Relaxed structures: SnGe2SiO8

In SnGe2SiO8, every Sn atom was replaced by Zr, Hf or W. Each began in the structure of SnGe2SiO8, and the atoms and the lattice relaxed within its symmetry.

SnGe2SiO8 (P3), unstable to distortion according to a learned potential, relaxed in PBEsol (VASP):
{"group": "P3", "cell": {"a": 5.227, "c": 9.354}, "sites": [["Ge", "1c", "2/3", "1/3", 0.5717], ["Ge", "1c", "2/3", "1/3", 0.9399], ["O", "1b", "1/3", "2/3", 0.2292], ["O", "1c", "2/3", "1/3", 0.7558], ["O", "3d", 0.0129, 0.408, 0.999], ["O", "3d", 0.3493, 0.3252, 0.5053], ["Si", "1b", "1/3", "2/3", 0.057], ["Sn", "1b", "1/3", "2/3", 0.4338]]}

ZrGe2SiO8 (P3), unstable to distortion according to a learned potential, relaxed in PBEsol (VASP):
{"group": "P3", "cell": {"a": 5.319, "c": 9.495}, "sites": [["Ge", "1c", "2/3", "1/3", 0.577], ["Ge", "1c", "2/3", "1/3", 0.9395], ["O", "1b", "1/3", "2/3", 0.224], ["O", "1c", "2/3", "1/3", 0.7582], ["O", "3d", 0.0123, 0.4232, 0.997], ["O", "3d", 0.37, 0.3487, 0.509], ["Si", "1b", "1/3", "2/3", 0.0532], ["Zr", "1b", "1/3", "2/3", 0.4302]]}

HfGe2SiO8 (P3), unstable to distortion according to a learned potential, relaxed in PBEsol (VASP):
{"group": "P3", "cell": {"a": 5.315, "c": 9.454}, "sites": [["Ge", "1c", "2/3", "1/3", 0.5757], ["Ge", "1c", "2/3", "1/3", 0.9398], ["Hf", "1b", "1/3", "2/3", 0.4303], ["O", "1b", "1/3", "2/3", 0.2255], ["O", "1c", "2/3", "1/3", 0.7577], ["O", "3d", 0.0123, 0.4225, 0.9977], ["O", "3d", 0.3718, 0.3525, 0.508], ["Si", "1b", "1/3", "2/3", 0.0541]]}
